Relaxed structures: In5Al2N7

One point defect at a time was put into In5Al2N7: Al vacancy; In vacancy (site 1 of 3). The perfect cell has 28 atoms. Its lattice was held, and the atoms relaxed.

A neutral Al vacancy in In5Al2N7 (C2), 28-atom cell, spin-polarized, relaxed in PBEsol (VASP):
27
Lattice="5.3815 -2.4005 0.018 -1.0511 4.801 7.5023 -1.0511 -4.801 7.5023" pbc="T T T"
In 0.558 -1.063 1.74
N 1.171 0.449 3.054
In 4.819 -0.964 3.779
N 3.34 -2.417 4.086
N 0.169 2.747 5.284
N -0.008 -2.288 5.42
In 3.767 1.409 5.821
In 3.744 -3.433 5.873
N 2.158 -4.825 6.311
N 2.188 0.168 6.422
In 0.568 1.408 6.915
In 0.627 -3.489 7.003
N 4.322 -2.228 7.522
N 4.32 -7.074 7.563
In 2.667 -5.857 8.128
In 2.669 -1.024 8.065
N 1.127 -2.349 8.729
N 1.102 2.401 8.758
In -0.49 -1.025 9.174
N 3.09 -4.455 9.713
N 3.119 0.257 9.736
Al 1.656 -3.352 10.231
Al 1.615 1.311 10.212
N 0.215 0.173 10.828
In -1.548 1.349 11.251
N 2.028 -2.189 11.683
Al 0.627 -1.022 12.27

A neutral In vacancy (site 1 of 3) in In5Al2N7 (C2), 28-atom cell, spin-polarized, relaxed in PBEsol (VASP):
27
Lattice="5.3815 -2.4005 0.018 -1.0511 4.801 7.5023 -1.0511 -4.801 7.5023" pbc="T T T"
In 0.55 -0.98 1.725
N 1.427 0.107 3.329
N 2.866 -2.345 4.219
Al 1.657 -1.026 4.803
N 0.172 -2.098 5.31
N 0.267 2.82 5.4
In 3.803 -3.377 5.815
In 3.776 1.329 5.785
N 2.194 -4.771 6.284
N 2.173 0.002 6.299
In 0.614 -3.449 6.934
In 0.609 1.36 6.896
N 4.326 -7.061 7.504
N -1.045 0.155 7.524
In 2.661 -5.864 8.104
In 2.676 -1.026 8.108
N 1.109 -2.377 8.734
N 1.086 2.41 8.725
In -0.509 -1.071 9.224
N 3.003 -4.379 9.58
N 3.106 0.313 9.739
Al 1.588 1.35 10.21
Al 1.578 -3.375 10.276
N 0.2 0.178 10.822
In -1.554 1.381 11.255
N 2.048 -2.186 11.688
Al 0.673 -0.996 12.257
